Relaxed structures: ZrTi2PdSi4

The amount of Ge in ZrTi2PdSi4 was varied, by putting it in place of one Si atom (next to 2 Pd, 2 Si and 4 Ti) in cells of 32, 16 and 8 atoms. In each cell the atoms and the lattice relaxed.

ZrTi2PdSi4 (Pm), relaxed in r2SCAN (VASP):
{"group": "Pm", "cell": {"a": 5.171, "b": 3.699, "c": 6.536, "beta": 94.71}, "sites": [["Pd", "1b", 0.1726, 0.5, 0.1545], ["Si", "1a", 0.1073, 0, 0.4259], ["Si", "1a", 0.373, 0, 0.9527], ["Si", "1b", 0.6641, 0.5, 0.0807], ["Si", "1b", 0.8482, 0.5, 0.5437], ["Ti", "1a", 0.5913, 0, 0.3447], ["Ti", "1b", 0.3769, 0.5, 0.6592], ["Zr", "1a", 0.8665, 0, 0.8387]]}

ZrTi2PdSi4 (Pm), relaxed in PBEsol (VASP):
{"group": "Pm", "cell": {"a": 5.205, "b": 3.7, "c": 6.355, "beta": 97.01}, "sites": [["Pd", "1b", 0.1926, 0.5, 0.1502], ["Si", "1a", 0.0859, 0, 0.4059], ["Si", "1a", 0.3848, 0, 0.9477], ["Si", "1b", 0.6899, 0.5, 0.0995], ["Si", "1b", 0.8379, 0.5, 0.5455], ["Ti", "1a", 0.5743, 0, 0.3504], ["Ti", "1b", 0.3634, 0.5, 0.6526], ["Zr", "1a", 0.8711, 0, 0.8481]]}

ZrTi2PdSi4 (Pm), relaxed in WC (Quantum ESPRESSO):
{"group": "Pm", "cell": {"a": 5.209, "b": 3.701, "c": 6.389, "beta": 96.94}, "sites": [["Pd", "1b", 0.1912, 0.5, 0.1502], ["Si", "1a", 0.0875, 0, 0.4078], ["Si", "1a", 0.3838, 0, 0.9472], ["Si", "1b", 0.6887, 0.5, 0.0983], ["Si", "1b", 0.8382, 0.5, 0.5463], ["Ti", "1a", 0.5755, 0, 0.3499], ["Ti", "1b", 0.3646, 0.5, 0.6526], ["Zr", "1a", 0.8704, 0, 0.8477]]}

Ge substituting for Si (next to 2 Pd, 2 Si and 4 Ti) in ZrTi2PdSi4 (Pm), 6.25% Ge, relaxed in r2SCAN (VASP):
32
Lattice="-4.8748 0 -6.3305 5.4807 0 -6.7984 5.1778 -7.3997 -0.234" pbc="T T T"
Si 4.049 -5.555 -12.719
Pd 1.498 -1.896 -12.294
Ti 3.545 -3.697 -10.993
Si 1.012 -3.688 -10.369
Ge 1.032 0 -10.409
Si 4.797 -5.533 -9.734
Si -0.381 -1.867 -9.5
Ti 7.533 -5.535 -9.092
Ti 2.336 -5.544 -8.866
Ti 2.355 -1.865 -8.858
Zr 4.839 -3.696 -7.816
Zr -0.338 -3.704 -7.582
Zr -0.339 0 -7.583
Si 7.447 -3.732 -7.195
Si 2.269 -3.668 -6.961
Si 2.259 0 -6.948
Si -2.912 0 -6.737
Si 3.736 -5.544 -6.188
Si 3.746 -1.845 -6.155
Si -1.441 -1.856 -5.954
Pd 6.334 -5.559 -5.824
Pd 1.196 -5.503 -5.73
Pd 1.156 -1.841 -5.59
Ti 3.242 -3.702 -4.429
Ti 3.234 0 -4.419
Ti -1.907 0 -4.215
Si 0.709 -3.712 -3.804
Si 0.714 0 -3.775
Si 4.511 -5.548 -3.187
Si -0.667 -1.852 -2.953
Ti 2.033 -1.856 -2.302
Zr -0.645 0 -1.02

Ge substituting for Si (next to 2 Pd, 2 Si and 4 Ti) in ZrTi2PdSi4 (Pm), 6.25% Ge, relaxed in PBEsol (VASP):
32
Lattice="-4.7924 0 -6.0577 5.6057 0 -6.673 5.1991 -7.4132 -0.3076" pbc="T T T"
Si 4.355 -5.562 -12.31
Pd 1.767 -1.889 -11.905
Ti 3.659 -3.707 -10.676
Ge 1.118 0 -10.179
Si 4.925 -5.544 -9.494
Si -0.274 -1.87 -9.186
Ti 7.648 -5.542 -8.978
Ti 2.431 -5.555 -8.674
Ti 2.449 -1.871 -8.67
Zr 4.994 -3.705 -7.598
Zr -0.205 -3.708 -7.29
Zr -0.206 0 -7.286
Si 7.629 -3.725 -7.12
Si 2.43 -3.688 -6.813
Si 2.424 0 -6.812
Si -2.773 0 -6.511
Si 3.95 -5.556 -5.952
Si 3.949 -1.852 -5.945
Pd 6.539 -5.564 -5.763
Si -1.249 -1.858 -5.644
Pd 1.361 -5.524 -5.54
Pd 1.34 -1.849 -5.455
Ti 3.252 -3.706 -4.311
Ti 3.252 0 -4.308
Si 5.888 -3.697 -4.112
Ti -1.928 0 -4.017
Si 0.689 -3.716 -3.805
Si 0.696 0 -3.788
Si 4.539 -5.557 -3.152
Si -0.66 -1.856 -2.845
Ti 2.025 -1.859 -2.309
Zr -0.613 0 -0.934

Ge substituting for Si (next to 2 Pd, 2 Si and 4 Ti) in ZrTi2PdSi4 (Pm), 12.5% Ge, relaxed in r2SCAN (VASP):
16
Lattice="-5.1808 -3.7009 0.2377 5.1808 -3.7009 -0.2377 -0.305 3.7009 6.6094" pbc="T T T"
Si -1.731 -5.553 0.638
Si -1.731 -1.849 0.638
Pd 0.88 -5.498 0.846
Pd 0.88 -1.904 0.846
Ti 2.933 -3.701 2.157
Ti -2.22 -3.701 2.374
Si 0.406 -3.701 2.79
Ge 0.426 0 2.772
Si 4.179 -1.826 3.419
Si -1.002 -1.875 3.656
Ti 1.734 -1.877 4.333
Ti -3.447 -1.824 4.57
Zr -0.941 -3.701 5.596
Zr -0.958 0 5.57
Si 1.671 0 6.193
Si -3.518 0 6.476

Ge substituting for Si (next to 2 Pd, 2 Si and 4 Ti) in ZrTi2PdSi4 (Pm), 12.5% Ge, relaxed in PBEsol (VASP):
16
Lattice="-5.205 -3.7137 0.3115 5.205 -3.7137 -0.3115 -0.411 3.7137 6.3826" pbc="T T T"
Si -1.657 -5.568 0.729
Si -1.657 -1.86 0.729
Pd 0.954 -5.526 0.837
Pd 0.954 -1.901 0.837
Ti 2.85 -3.714 2.063
Ti -2.345 -3.714 2.36
Si 0.282 -3.714 2.563
Ge 0.303 0 2.575
Si 4.11 -1.83 3.243
Si -1.094 -1.883 3.554
Ti 1.625 -1.888 4.083
Ti -3.58 -1.826 4.395
Zr -1.033 0 5.443
Zr -1.022 -3.714 5.472
Si 1.616 0 5.914
Si -3.594 0 6.262

Ge substituting for Si (next to 2 Pd, 2 Si and 4 Ti) in ZrTi2PdSi4 (Pm), 25% Ge, relaxed in r2SCAN (VASP):
8
Lattice="0 -3.7093 0 -5.187 0 0.2524 0.3192 0 -6.6797" pbc="T T T"
Si -1.403 -1.855 -6.027
Pd -3.981 -1.855 -5.657
Ti -1.918 0 -4.271
Ge -4.448 0 -3.614
Si -0.731 -1.855 -2.965
Ti -3.147 -1.855 -1.996
Zr -0.644 0 -1.04
Si -3.2 0 -0.14

Ge substituting for Si (next to 2 Pd, 2 Si and 4 Ti) in ZrTi2PdSi4 (Pm), 25% Ge, relaxed in PBEsol (VASP):
8
Lattice="0 -3.718 0 -5.2055 0 0.3091 0.4041 0 -6.4612" pbc="T T T"
Si -1.261 -1.859 -5.736
Pd -3.85 -1.859 -5.377
Ti -1.925 0 -4.076
Ge -4.48 0 -3.533
Si -0.713 -1.859 -2.844
Ti -3.166 -1.859 -1.964
Zr -0.626 0 -0.944
Si -3.184 0 -0.134

Ge substituting for Si (next to 2 Pd, 2 Si and 4 Ti) in ZrTi2PdSi4 (Pm), 25% Ge, relaxed in WC (Quantum ESPRESSO):
8
Lattice="0 -3.7184 0 -5.2088 0 0.3072 0.4 0 -6.4983" pbc="T T T"
Si -1.267 -1.859 -5.774
Pd -3.864 -1.859 -5.415
Ti -1.924 0 -4.104
Ge -4.478 0 -3.548
Si -0.716 -1.859 -2.857
Ti -3.167 -1.859 -1.974
Zr -0.63 0 -0.954
Si -3.189 0 -0.139
